Relaxed structures: TbCo3B2

One point defect at a time was put into TbCo3B2: Co vacancy; Tb vacancy. The perfect cell has 36 atoms. Its lattice was held, and the atoms relaxed.

TbCo3B2 (P6/mmm), spin-polarized, relaxed in PBEsol:
{"group": "P6/mmm", "cell": {"a": 4.929, "c": 2.971}, "sites": [["B", "2c", "1/3", "2/3", 0], ["Co", "3g", 0, 0.5, 0.5], ["Tb", "1a", 0, 0, 0]]}

TbCo3B2 (P6/mmm), spin-polarized, relaxed in r2SCAN:
{"group": "P6/mmm", "cell": {"a": 5.023, "c": 2.916}, "sites": [["B", "2c", "1/3", "2/3", 0], ["Co", "3g", 0, 0.5, 0.5], ["Tb", "1a", 0, 0, 0]]}

A neutral Co vacancy in TbCo3B2 (P6/mmm), 36-atom cell, spin-polarized, relaxed in PBEsol:
{"group": "C2/m", "cell": {"a": 12.865, "b": 8.538, "c": 7.72, "beta": 117.79}, "sites": [["B", "8j", 0.0842, 0.3338, 0.4181], ["B", "8j", 0.0847, 0.164, 0.9162], ["B", "8j", 0.2495, 0.1704, 0.7491], ["Co", "2d", 0, 0.5, 0.5], ["Co", "4e", 0.25, 0.25, 0], ["Co", "4f", 0.25, 0.25, 0.5], ["Co", "4i", 0.1686, 0, 0.8309], ["Co", "4i", 0.1688, 0.5, 0.3314], ["Co", "8j", 0.0806, 0.2471, 0.1622], ["Co", "8j", 0.0822, 0.25, 0.6666], ["Tb", "4i", 0.0819, 0, 0.4123], ["Tb", "4i", 0.0828, 0.5, 0.915], ["Tb", "4i", 0.2487, 0, 0.2482]]}

A neutral Tb vacancy in TbCo3B2 (P6/mmm), 36-atom cell, spin-polarized, relaxed in PBEsol:
{"group": "R-3m", "cell": {"a": 8.538, "c": 17.825}, "sites": [["B", "18f", 0, 0.3398, 0], ["B", "18g", 0, 0.3367, 0.5], ["Co", "18h", 0.0018, 0.5009, 0.9137], ["Co", "18h", 0.0025, 0.5012, 0.2532], ["Co", "18h", 0.0041, 0.502, 0.4134], ["Tb", "3b", 0, 0, 0.5], ["Tb", "6c", 0, 0, 0.152], ["Tb", "6c", 0, 0, 0.3303]]}
